Relaxed structures: MgLaCu

In MgLaCu, every Mg atom was replaced by Al or Ag. Each began in the structure of MgLaCu, and the atoms and the lattice relaxed within its symmetry.

MgLaCu (P4/nmm), relaxed in PBEsol (our DFT code):
{"group": "P4/nmm", "origin": 2, "cell": {"a": 4.137, "c": 7.974}, "sites": [["Cu", "2c", 0.25, 0.25, 0.2298], ["La", "2c", 0.25, 0.25, 0.642], ["Mg", "2a", 0.25, 0.75, 0]]}

MgLaCu (P4/nmm), relaxed in optB88-vdW (VASP):
{"group": "P4/nmm", "origin": 2, "cell": {"a": 4.19, "c": 8.062}, "sites": [["Cu", "2c", 0.25, 0.25, 0.2267], ["La", "2c", 0.25, 0.25, 0.6437], ["Mg", "2a", 0.25, 0.75, 0]]}

MgLaCu (P4/nmm), relaxed in r2SCAN+SOC (our DFT code):
{"group": "P4/nmm", "origin": 2, "cell": {"a": 4.187, "c": 8.151}, "sites": [["Cu", "2c", 0.25, 0.25, 0.2272], ["La", "2c", 0.25, 0.25, 0.6477], ["Mg", "2a", 0.25, 0.75, 0]]}

MgLaCu (P4/nmm), relaxed in MS0 (VASP):
{"group": "P4/nmm", "origin": 2, "cell": {"a": 4.2, "c": 7.928}, "sites": [["Cu", "2c", 0.25, 0.25, 0.2266], ["La", "2c", 0.25, 0.25, 0.6437], ["Mg", "2a", 0.25, 0.75, 0]]}

MgLaCu (P4/nmm), relaxed in HSE06 (our DFT code):
{"group": "P4/nmm", "origin": 2, "cell": {"a": 4.225, "c": 8.254}, "sites": [["Cu", "2c", 0.25, 0.25, 0.2279], ["La", "2c", 0.25, 0.25, 0.6514], ["Mg", "2a", 0.25, 0.75, 0]]}

AlLaCu (P4/nmm), relaxed in PBEsol (our DFT code):
{"group": "P4/nmm", "origin": 2, "cell": {"a": 4.169, "c": 7.021}, "sites": [["Al", "2a", 0.25, 0.75, 0], ["Cu", "2c", 0.25, 0.25, 0.1964], ["La", "2c", 0.25, 0.25, 0.643]]}

AlLaCu (P4/nmm), relaxed in optB88-vdW (VASP):
{"group": "P4/nmm", "origin": 2, "cell": {"a": 4.223, "c": 7.161}, "sites": [["Al", "2a", 0.25, 0.75, 0], ["Cu", "2c", 0.25, 0.25, 0.1963], ["La", "2c", 0.25, 0.25, 0.6471]]}

AlLaCu (P4/nmm), relaxed in r2SCAN+SOC (our DFT code):
{"group": "P4/nmm", "origin": 2, "cell": {"a": 4.232, "c": 7.124}, "sites": [["Al", "2a", 0.25, 0.75, 0], ["Cu", "2c", 0.25, 0.25, 0.1938], ["La", "2c", 0.25, 0.25, 0.6526]]}

AlLaCu (P4/nmm), relaxed in HSE06 (our DFT code):
{"group": "P4/nmm", "origin": 2, "cell": {"a": 4.268, "c": 7.276}, "sites": [["Al", "2a", 0.25, 0.75, 0], ["Cu", "2c", 0.25, 0.25, 0.1928], ["La", "2c", 0.25, 0.25, 0.6632]]}

AgLaCu (P4/nmm), relaxed in PBEsol (our DFT code):
{"group": "P4/nmm", "origin": 2, "cell": {"a": 4.112, "c": 7.648}, "sites": [["Ag", "2a", 0.25, 0.75, 0], ["Cu", "2c", 0.25, 0.25, 0.2335], ["La", "2c", 0.25, 0.25, 0.6691]]}

AgLaCu (P4/nmm), relaxed in optB88-vdW (VASP):
{"group": "P4/nmm", "origin": 2, "cell": {"a": 4.247, "c": 7.584}, "sites": [["Ag", "2a", 0.25, 0.75, 0], ["Cu", "2c", 0.25, 0.25, 0.2427], ["La", "2c", 0.25, 0.25, 0.6724]]}

AgLaCu (P4/nmm), relaxed in r2SCAN+SOC (our DFT code):
{"group": "P4/nmm", "origin": 2, "cell": {"a": 4.202, "c": 7.71}, "sites": [["Ag", "2a", 0.25, 0.75, 0], ["Cu", "2c", 0.25, 0.25, 0.2344], ["La", "2c", 0.25, 0.25, 0.6758]]}

AgLaCu (P4/nmm), relaxed in MS0 (VASP):
{"group": "P4/nmm", "origin": 2, "cell": {"a": 4.17, "c": 7.65}, "sites": [["Ag", "2a", 0.25, 0.75, 0], ["Cu", "2c", 0.25, 0.25, 0.2359], ["La", "2c", 0.25, 0.25, 0.6758]]}

AgLaCu (P4/nmm), relaxed in HSE06 (our DFT code):
{"group": "P4/nmm", "origin": 2, "cell": {"a": 4.285, "c": 7.618}, "sites": [["Ag", "2a", 0.25, 0.75, 0], ["Cu", "2c", 0.25, 0.25, 0.233], ["La", "2c", 0.25, 0.25, 0.6698]]}

AgLaCu (P4/nmm), held on the lattice of MgLaCu, relaxed in r2SCAN (our DFT code):
{"group": "P4/nmm", "origin": 2, "cell": {"a": 4.186, "c": 8.151}, "sites": [["Ag", "2a", 0.25, 0.75, 0], ["Cu", "2c", 0.25, 0.25, 0.2259], ["La", "2c", 0.25, 0.25, 0.6815]]}

AgLaCu (P4/nmm), held on the lattice of MgLaCu, relaxed in PBEsol (our DFT code):
{"group": "P4/nmm", "origin": 2, "cell": {"a": 4.137, "c": 7.974}, "sites": [["Ag", "2a", 0.25, 0.75, 0], ["Cu", "2c", 0.25, 0.25, 0.2281], ["La", "2c", 0.25, 0.25, 0.6772]]}

AgLaCu (P4/nmm), held on the lattice of MgLaCu, relaxed in optB88-vdW (VASP):
{"group": "P4/nmm", "origin": 2, "cell": {"a": 4.19, "c": 8.058}, "sites": [["Ag", "2a", 0.25, 0.75, 0], ["Cu", "2c", 0.25, 0.25, 0.239], ["La", "2c", 0.25, 0.25, 0.676]]}

AgLaCu (P4/nmm), held on the lattice of MgLaCu, relaxed in r2SCAN+SOC (our DFT code):
{"group": "P4/nmm", "origin": 2, "cell": {"a": 4.188, "c": 8.149}, "sites": [["Ag", "2a", 0.25, 0.75, 0], ["Cu", "2c", 0.25, 0.25, 0.2258], ["La", "2c", 0.25, 0.25, 0.6816]]}

AgLaCu (P4/nmm), held on the lattice of MgLaCu, relaxed in HSE06 (our DFT code):
{"group": "P4/nmm", "origin": 2, "cell": {"a": 4.225, "c": 8.254}, "sites": [["Ag", "2a", 0.25, 0.75, 0], ["Cu", "2c", 0.25, 0.25, 0.2237], ["La", "2c", 0.25, 0.25, 0.6791]]}
